Orthorhombic SrSb2V2O9 from first principles

The starting structure is that of SrBi2Ta2O9 (Aea2), with Ta replaced by V, and Bi replaced by Sb.

Method
VASP relaxed the atoms and the lattice in PBE+U, with PBE PAW potentials (O, V_pv, Sr_sv, Sb), a 520 eV cutoff, Gaussian smearing of 0.05 eV, U = 3.25 eV on V d and 4×4×4 k-points along the computed cell's own vectors. r2SCAN was run once at that geometry, with no U, from the same starting spins. The spins are collinear and spin–orbit coupling is left out, so no moment has an orbital part. An atom's moment is the part within a sphere round it, so the atoms' moments needn't add up to the cell's.

Computing times, on virtual CPUs of a shared Intel Xeon server
Method | k-points | Work | Runs | Total CPU time
PBE+U (VASP) | 4×4×4 | 1 cell of 28 atoms, relaxed | 4 | 4.4 h
r2SCAN (VASP) | 4×4×4 | 1 cell of 28 atoms, fixed geometry | 1 | 2.3 h
A total includes any relaxation, mostly from another method's geometry, and further runs for band edges, spin states, other properties or references, whose cells and meshes can differ.

The atoms moved far, or the cell changed much in shape, as it relaxed. So its bonds may not be those of the starting structure. The relaxed crystal lies within 0.1 Å of the higher symmetry Fmm2. In a test of crystals so near a higher symmetry, about one in twenty had stopped over 1 meV per atom short of its minimum. The PBE+U formation energy is against the pure elements, each relaxed by the same method but with no U on V. It includes the fitted corrections of Wang et al. (2021) that the Materials Project uses: −0.687 eV for each O and −1.700 eV for each V. In a test on known compounds, such values lay typically 0.05 eV per atom from measured enthalpies, and over 0.18 in one case of ten. It doesn't show whether the crystal is stable against other compounds.

Structure
The crystal is orthorhombic, Aea2 (No. 41), with a = 5.878 Å, b = 22.406 Å, c = 6.336 Å. These and the sites are of the conventional cell, and the computed one has 28 atoms.

Element | Site | Position | Spin moment in PBE+U (μB) | Spin moment in r2SCAN (μB)
O | 8b | 0.0036, 0.1537, 0.4366 | 0.00 | 0.00
O | 8b | 0.2512, 0.2503, 0.2823 | 0.00 | 0.00
O | 4a | 0, 0, 0.4178 | 0.00 | 0.00
O | 8b | 0.2297, 0.4270, 0.1909 | 0.00 | 0.00
O | 8b | 0.2753, 0.0721, 0.1960 | 0.00 | 0.00
V | 8b | 0.0002, 0.4215, 0.0270 | 0.00 | 0.00
Sr | 4a | 0, 0, 0.9954 | 0.00 | 0.00
Sb | 8b | 0.0021, 0.1997, 0.1572 | 0.00 | 0.00

Results
Net spin moment of the 28-atom cell: PBE+U gives 0.00 μB, r2SCAN gives 0.00 μB
Formation energy: PBE+U gives −2.309 eV/atom
Volume: PBE+U gives 14.90 Å³ per atom

In PBE+U the state given has no atom with a moment of 0.1 μB or more, and a gap at the computed k-points. Its spins started with sizes of 3 μB on V. The crystal was first relaxed from a start with parallel spins, and two other patterns of signs were then tried at that geometry. Both ended with much the same moments as the first. An order that wasn't tried may lie lower. The relaxation kept the symmetry of the atoms and their starting spins. Any distortions of under 0.02 Å were then averaged out.